Relaxed structures: In2Ga3P5

Films of In2Ga3P5 with (100) faces were cut to different thicknesses. Each has the bulk's composition, and bare surfaces. Indices refer to the conventional cell of the ordered crystal (Imm2). On the cubic axes of the simpler crystal in which Ga and In aren't told apart, (100) is of the type {110}. The in-plane lattice was held at the bulk's, and all atoms relaxed.

The (100) surface of In2Ga3P5 (Imm2), 4.0 Å film, relaxed in PBE (VASP):
20
Lattice="5.6742 0 0 0 20.1614 0 0 0 15.0071" pbc="T T F"
P 1.76 3.876 6.247
P 1.544 8.153 6.237
P 1.544 12.008 6.237
P 1.76 16.286 6.247
P 1.553 0 6.488
Ga 2.575 10.081 7.089
In 2.649 6.076 7.189
In 2.649 14.085 7.189
Ga 2.621 1.942 7.276
Ga 2.621 18.22 7.276
Ga 5.458 8.139 7.732
Ga 5.458 12.022 7.732
In 5.487 4.005 7.818
In 5.487 16.157 7.818
Ga 5.412 0 7.918
P 4.39 10.081 8.52
P 4.382 1.927 8.77
P 4.597 6.205 8.76
P 4.597 13.956 8.76
P 4.382 18.234 8.77

The (100) surface of In2Ga3P5 (Imm2), 6.0 Å film, relaxed in PBE (VASP):
30
Lattice="5.6742 0 0 0 20.1614 0 0 0 17.0143" pbc="T T F"
P 1.501 3.865 6.179
P 1.501 16.297 6.179
P 1.346 8.186 6.342
P 1.346 11.975 6.342
P 1.354 0 6.381
In 2.667 6.049 6.766
In 2.667 14.113 6.766
Ga 2.606 1.928 6.884
Ga 2.606 10.081 6.911
Ga 2.606 18.234 6.884
Ga 0.168 0 8.507
P 4.356 1.914 8.507
In 0.273 3.956 8.507
P 4.57 6.142 8.507
Ga 0.233 8.155 8.507
P 4.401 10.081 8.507
Ga 0.233 12.007 8.507
P 4.57 14.019 8.507
In 0.273 16.205 8.507
P 4.356 18.248 8.507
Ga 2.606 1.928 10.131
Ga 2.606 10.081 10.103
Ga 2.606 18.234 10.131
In 2.667 6.049 10.248
In 2.667 14.113 10.248
P 1.354 0 10.633
P 1.346 8.186 10.672
P 1.346 11.975 10.672
P 1.501 3.865 10.835
P 1.501 16.297 10.835

The (100) surface of In2Ga3P5 (Imm2), 8.0 Å film, relaxed in PBE (VASP):
40
Lattice="5.6742 0 0 0 20.1614 0 0 0 19.0214" pbc="T T F"
P 1.527 3.837 6.161
P 1.527 16.324 6.161
P 1.328 8.191 6.3
P 1.328 11.97 6.3
P 1.351 0 6.451
In 2.591 6.05 6.851
In 2.591 14.112 6.851
Ga 2.575 1.925 7.026
Ga 2.546 10.081 6.97
Ga 2.575 18.236 7.026
In 0.17 3.963 8.356
Ga 0.119 8.157 8.361
Ga 0.119 12.004 8.361
In 0.17 16.198 8.356
Ga 0.092 0 8.487
P 4.501 6.151 8.512
P 4.329 10.081 8.514
P 4.501 14.01 8.512
P 4.308 1.91 8.62
P 4.308 18.252 8.62
P 1.471 8.171 10.401
P 1.471 11.99 10.401
P 1.492 0 10.507
P 1.664 3.929 10.51
Ga 2.929 10.081 10.534
P 1.664 16.232 10.51
Ga 2.956 1.923 10.66
In 3.007 6.118 10.665
In 3.007 14.044 10.665
Ga 2.956 18.238 10.66
Ga 5.413 8.156 11.995
Ga 5.413 12.006 11.995
Ga 5.383 0 12.051
In 5.428 4.031 12.17
In 5.428 16.13 12.17
P 4.188 10.081 12.57
P 4.165 1.889 12.721
P 4.165 18.272 12.721
P 4.364 6.243 12.86
P 4.364 13.918 12.86
